Relaxed structures: PbZrN2

Hydrostatic pressure was applied to PbZrN2. The atoms and the lattice relaxed at each pressure.

PbZrN2 (P3m1), at 1.5 GPa, relaxed in PBE+D3(BJ):
{"group": "P3m1", "cell": {"a": 3.503, "c": 7.105}, "sites": [["N", "1a", 0, 0, 0.8094], ["N", "1c", "2/3", "1/3", 0.4522], ["Pb", "1c", "2/3", "1/3", 0.9757], ["Zr", "1a", 0, 0, 0.5226]]}

PbZrN2 (P3m1), at 3 GPa, relaxed in PBE+D3(BJ):
{"group": "P3m1", "cell": {"a": 3.488, "c": 6.983}, "sites": [["N", "1a", 0, 0, 0.8113], ["N", "1c", "2/3", "1/3", 0.4474], ["Pb", "1c", "2/3", "1/3", 0.9807], ["Zr", "1a", 0, 0, 0.5205]]}

PbZrN2 (P3m1), at 4.5 GPa, relaxed in PBE+D3(BJ):
{"group": "P3m1", "cell": {"a": 3.474, "c": 6.892}, "sites": [["N", "1a", 0, 0, 0.8127], ["N", "1c", "2/3", "1/3", 0.4437], ["Pb", "1c", "2/3", "1/3", 0.9846], ["Zr", "1a", 0, 0, 0.519]]}

PbZrN2 (P3m1), at 6 GPa, relaxed in PBE+D3(BJ):
{"group": "P3m1", "cell": {"a": 3.462, "c": 6.808}, "sites": [["N", "1a", 0, 0, 0.814], ["N", "1c", "2/3", "1/3", 0.4404], ["Pb", "1c", "2/3", "1/3", 0.9881], ["Zr", "1a", 0, 0, 0.5176]]}
